Relaxed structures: NaLaZr2O6

Hydrostatic pressure was applied to NaLaZr2O6. The atoms and the lattice relaxed at each pressure.

NaLaZr2O6 (Pmm2), unstable to distortion according to a learned potential, relaxed in PBE (VASP):
{"group": "Pmm2", "cell": {"a": 4.11, "b": 8.325, "c": 4.2}, "sites": [["La", "1d", 0.5, 0.5, 0.3582], ["Na", "1c", 0.5, 0, 0.3095], ["O", "1a", 0, 0, 0.9704], ["O", "1b", 0, 0.5, 0.9787], ["O", "2g", 0, 0.2809, 0.443], ["O", "2h", 0.5, 0.2759, 0.9706], ["Zr", "2g", 0, 0.2456, 0.918]]}

NaLaZr2O6 (Pmm2), at 3 GPa, relaxed in PBE (VASP):
{"group": "Pmm2", "cell": {"a": 4.085, "b": 8.285, "c": 4.15}, "sites": [["La", "1d", 0.5, 0.5, 0.3669], ["Na", "1c", 0.5, 0, 0.3204], ["O", "1a", 0, 0, 0.9724], ["O", "1b", 0, 0.5, 0.9726], ["O", "2g", 0, 0.2812, 0.4393], ["O", "2h", 0.5, 0.277, 0.9654], ["Zr", "2g", 0, 0.2453, 0.9192]]}

NaLaZr2O6 (Pmm2), at 6 GPa, relaxed in PBE (VASP):
{"group": "Pmm2", "cell": {"a": 4.061, "b": 8.245, "c": 4.11}, "sites": [["La", "1d", 0.5, 0.5, 0.375], ["Na", "1c", 0.5, 0, 0.3291], ["O", "1a", 0, 0, 0.9752], ["O", "1b", 0, 0.5, 0.9672], ["O", "2g", 0, 0.2817, 0.4365], ["O", "2h", 0.5, 0.2779, 0.9606], ["Zr", "2g", 0, 0.245, 0.9197]]}

NaLaZr2O6 (Pmm2), at 9 GPa, relaxed in PBE (VASP):
{"group": "Pmm2", "cell": {"a": 4.038, "b": 8.207, "c": 4.075}, "sites": [["La", "1d", 0.5, 0.5, 0.3826], ["Na", "1c", 0.5, 0, 0.3377], ["O", "1a", 0, 0, 0.9791], ["O", "1b", 0, 0.5, 0.9623], ["O", "2g", 0, 0.2821, 0.4341], ["O", "2h", 0.5, 0.2788, 0.9551], ["Zr", "2g", 0, 0.2446, 0.9198]]}
